Relaxed structures: GeSiN2O

In GeSiN2O, a fraction x of the Ge atoms was replaced by Zr. Every composition used one cell of 10 atoms with 2 of these sites, and the atoms and the lattice relaxed.

ZrGeSi2N4O2 (P1), relaxed in PBEsol (VASP):
10
Lattice="-2.5512 4.8804 0.1117 5.5042 -0.1054 0.0075 -0.0304 -0.1579 -5.1431" pbc="T T T"
N -0.875 3.165 -4.519
N 3.211 0.6 -4.36
O 0.38 0.701 -4.189
Si 1.754 -0.136 -3.792
Si 4.556 1.481 -3.706
N 4.428 1.523 -1.995
N -0.664 4.506 -1.999
Ge -1.516 3.169 -1.123
O 2.246 3.227 -1.143
Zr 1.078 4.767 -0.941

ZrSiN2O (Cm), relaxed in PBEsol (VASP):
{"group": "Cm", "cell": {"a": 5.493, "b": 9.833, "c": 5.343, "beta": 99.58}, "sites": [["N", "4b", 0.1317, 0.1887, 0.4121], ["N", "4b", 0.4696, 0.2481, 0.882], ["O", "2a", 0.1506, 0.5, 0.2634], ["O", "2a", 0.1933, 0, 0.8062], ["Si", "4b", 0.1935, 0.1656, 0.7306], ["Zr", "4b", 0.2833, 0.3248, 0.1979]]}
